Crystal record: BaSr3Sn2Te6 (Cm)

This crystal was modelled from Ba2SnTe3 (P-3m1) by replacing 75% of the Ba by Sr in an ordered pattern.

Method
The DFT code relaxed the cell in PBEsol, with the DFT code's soft PAW datasets, plane waves to 420 eV, Gaussian smearing of 0.02 eV. That geometry also served for the hybrid HSE06. A copy was also relaxed with r2SCAN.

Computing times, on virtual CPUs of a shared AMD EPYC server
Method | k-points | One run
PBEsol | 5×5×5 | 3.2 min on 1 CPU
r2SCAN | 5×5×5 | 82 s on 2 CPUs
HISS | 3×3×3 | 96 s on 2 CPUs
HSE06 | 3×3×3 | 89 s on 2 CPUs
One run is the wall time to compute the 12-atom cell from scratch, at fixed geometry with those k-points, plus any analysis of its bands, orbitals and charges, which differs between methods.

Spin-orbit coupling is left out of the properties listed below, though the crystal holds Te.

Properties
Property | Method and value
Band gap (eV) | PBEsol gives 1.28, HSE06 gives 1.87, r2SCAN gives 1.66
Formation energy (eV/atom) | PBEsol gives −1.225, r2SCAN gives −1.419
Volume per atom (Å³) | PBEsol gives 35.58, r2SCAN gives 37.30
Bulk modulus (GPa) | PBEsol gives 37, r2SCAN gives 34
Harmonic-mean electron mass (m_e) | PBEsol gives 0.221, r2SCAN gives 0.272
Harmonic-mean hole mass (m_e) | PBEsol gives 0.46, r2SCAN gives 0.52

In PBEsol the gap is direct in this ordered cell; the valence edge is mainly Te p.

Stability
At 0 K, PBEsol finds no imaginary vibration at the zone centre.

Structure
The crystal is monoclinic (Cm). Its primitive cell in POSCAR format:
BaSr3Sn2Te6
1.0
-4.6407 0 0
0 8.0516 0.0034
2.3204 -4.0306 -11.4287
Sn Te Sr Ba
2 6 3 1
Direct
0.9984 0.9941 0.9967
0.4991 0.5024 0.9981
0.7516 0.7582 0.5033
0.254 0.2475 0.508
0.5772 0.9001 0.1544
0.0746 0.4189 0.1491
0.4223 0.0837 0.8445
0.9202 0.5923 0.8403
0.8383 0.1706 0.6766
0.335 0.6697 0.67
0.1657 0.8326 0.3314
0.6638 0.3301 0.3275